Relaxed structures: LaCoSi

In LaCoSi, a fraction x of the La atoms was replaced by Lu. Every composition used one cell of 12 atoms with 4 of these sites, and the atoms and the lattice relaxed.

LaCoSi (P4/nmm), spin-polarized, relaxed in PBEsol:
{"group": "P4/nmm", "origin": 2, "cell": {"a": 3.98, "c": 7.22}, "sites": [["Co", "2a", 0.25, 0.75, 0], ["La", "2c", 0.25, 0.25, 0.6855], ["Si", "2c", 0.25, 0.25, 0.1607]]}

La3LuCo4Si4 (I4mm), relaxed in PBEsol (doubtful: it relaxed to a cell whose proportions differ from the given one's by over 8%):
{"group": "I4mm", "cell": {"a": 5.531, "c": 14.362}, "sites": [["Co", "8c", 0.249, 0.249, 0.2519], ["La", "2a", 0, 0, 0.4159], ["La", "4b", 0, 0.5, 0.0869], ["Lu", "2a", 0, 0, 0.8912], ["Si", "2a", 0, 0, 0.1694], ["Si", "2a", 0, 0, 0.6691], ["Si", "4b", 0, 0.5, 0.3365]]}

La3LuCo4Si4 (I4mm), relaxed in HSE06:
{"group": "I4mm", "cell": {"a": 5.47, "c": 15.677}, "sites": [["Co", "8c", 0.25, 0.25, 0.252], ["La", "2a", 0, 0, 0.4082], ["La", "4b", 0, 0.5, 0.0946], ["Lu", "2a", 0, 0, 0.8853], ["Si", "2a", 0, 0, 0.1773], ["Si", "2a", 0, 0, 0.6755], ["Si", "4b", 0, 0.5, 0.3283]]}

LaLuCo2Si2 (Imma), relaxed in HSE06:
{"group": "Imma", "cell": {"a": 5.43, "b": 5.443, "c": 15.053}, "sites": [["Co", "8g", 0.25, 0.0001, 0.25], ["La", "4e", 0, 0.25, 0.4144], ["Lu", "4e", 0, 0.25, 0.8913], ["Si", "4e", 0, 0.25, 0.1705], ["Si", "4e", 0, 0.25, 0.6683]]}

LaLu3Co4Si4 (I4mm), relaxed in PBEsol:
{"group": "I4mm", "cell": {"a": 5.469, "c": 13.375}, "sites": [["Co", "8c", 0.2474, 0.2474, 0.2518], ["La", "2a", 0, 0, 0.0762], ["Lu", "2a", 0, 0, 0.5944], ["Lu", "4b", 0, 0.5, 0.4063], ["Si", "2a", 0, 0, 0.3502], ["Si", "2a", 0, 0, 0.8414], ["Si", "4b", 0, 0.5, 0.159]]}

LaLu3Co4Si4 (I4mm), relaxed in HSE06:
{"group": "I4mm", "cell": {"a": 5.429, "c": 14.239}, "sites": [["Co", "8c", 0.2494, 0.2494, 0.2519], ["La", "2a", 0, 0, 0.0802], ["Lu", "2a", 0, 0, 0.6009], ["Lu", "4b", 0, 0.5, 0.4007], ["Si", "2a", 0, 0, 0.3399], ["Si", "2a", 0, 0, 0.8398], ["Si", "4b", 0, 0.5, 0.1652]]}

LuCoSi (P4/nmm), relaxed in r2SCAN:
{"group": "P4/nmm", "origin": 2, "cell": {"a": 3.846, "c": 6.574}, "sites": [["Co", "2a", 0.25, 0.75, 0], ["Lu", "2c", 0.25, 0.25, 0.6794], ["Si", "2c", 0.25, 0.25, 0.197]]}

LuCoSi (P4/nmm), relaxed in HSE06:
{"group": "P4/nmm", "origin": 2, "cell": {"a": 3.848, "c": 6.653}, "sites": [["Co", "2a", 0.25, 0.75, 0], ["Lu", "2c", 0.25, 0.25, 0.6851], ["Si", "2c", 0.25, 0.25, 0.1915]]}
